MnTiSb2 (P-3m1)

The starting structure is that of MnSb (P6_3/mmc), with 1/2 of the Mn replaced by Ti in one ordered arrangement.

VASP relaxed the cell in PBE, with PBE PAW potentials (Ti_sv, Mn_pv, Sb), a 500 eV cutoff, Gaussian smearing of 0.1 eV. A copy was also relaxed with the machine-learned potential MACE-MPA-0.

Computing times, on virtual CPUs of a shared server
Method | k-points | One run
PBE (VASP) | 11×11×6 | 56 s on 4 CPUs
MACE-MPA-0 | n/a | under 1 s on 1 CPU
One run is the wall time to compute the 4-atom cell from scratch, at fixed geometry with those k-points, plus any analysis of its bands, orbitals and charges, which differs between methods.

The density of states is a broadened average over interpolated bands, and can be 20% or more from the value at the Fermi level itself. The formation energy's elemental references include antiferromagnetic fcc Mn. The Fermi velocity is from interpolated bands, which at times puts it 10 to 20% too low. The spins were started parallel, and another order may lie lower.

{"space_group": "P-3m1 (No. 164)", "abc_angstrom": [3.994, 3.994, 6.153], "angles": [90, 90, 120], "sites": [["Ti", "1b", 0, 0, 0.5], ["Mn", "1a", 0, 0, 0], ["Sb", "2d", 0.3333, 0.6667, 0.2367]]}

At 0 K, PBE in the program GPAW finds no imaginary vibration at the zone centre.

Formation energy (eV/atom): PBE gives −0.243, MACE-MPA-0 gives −0.262
Spin moment per atom (μB): PBE gives 0.93
Volume per atom (Å³): PBE gives 21.25, MACE-MPA-0 gives 21.08
Bulk modulus (GPa): MACE-MPA-0 gives 59
Density of states at E_F (states/eV per atom): PBE gives 0.74
Highest phonon at Γ (cm⁻¹): MACE-MPA-0 gives 195
Mean Fermi velocity (10⁵ m/s): PBE gives 3.4

It has no band gap in PBE, and the states at the Fermi level are mainly Ti d and Mn d.